SnGeSc4Te8 (C222)

SnGeSc4Te8 was built from GeSb2Te4 (I-4m2) by replacing Sb by Sc, then replacing 50% of the Ge by Sn in an ordered pattern.

Structure relaxed by PBE in the program GPAW. Also run on that structure: AM05 (VASP). Relaxed separately: the machine-learned potential PET-MAD-S 1.6.

Computing times, on virtual CPUs of a shared server
Method | k-points | One run
PBE (GPAW) | 4×4×3 | 13 min on 8 CPUs
AM05 (VASP) | 4×4×3 | not given
PET-MAD-S 1.6 | n/a | 1 s on 1 CPU
One run is the wall time to compute the 14-atom cell from scratch, at fixed geometry with those k-points, plus any analysis of its bands, orbitals and charges, which differs between methods.

Spin-orbit coupling is left out of the properties listed below, though the crystal holds Te.

Property | Method and value
Band gap (eV) | AM05 gives 0.24
Formation energy (eV/atom) | PBE gives −0.832, PET-MAD-S 1.6 gives −0.981
Volume per atom (Å³) | PBE gives 30.25, PET-MAD-S 1.6 gives 30.39

At 0 K, PET-MAD-S 1.6 finds it unstable, with imaginary vibration at the zone centre (down to 61i cm⁻¹).

The crystal is orthorhombic (C222). Its primitive cell in POSCAR format:
SnGeSc4Te8
1.0
-2.9857 2.9857 5.9348
2.9857 -2.9857 5.9348
5.9747 5.9747 0
Sn Ge Sc Te
1 1 4 8
Direct
0 0 0
0.5 0.5 0.5
0.5 0.5 0
0 0 0.5
0 0.5 0.253
0.5 0 0.747
0.2524 0.7405 0.2575
0.7405 0.2524 0.7425
0.2608 0.2608 0
0.755 0.755 0.5
0.7476 0.2595 0.2575
0.2595 0.7476 0.7425
0.7392 0.7392 0
0.245 0.245 0.5

Sc has 6 Te at 2.84 to 3.01 Å; Sn has 6 Te at 3.07 to 3.10 Å; Ge has 6 Te at 2.91 to 3.03 Å.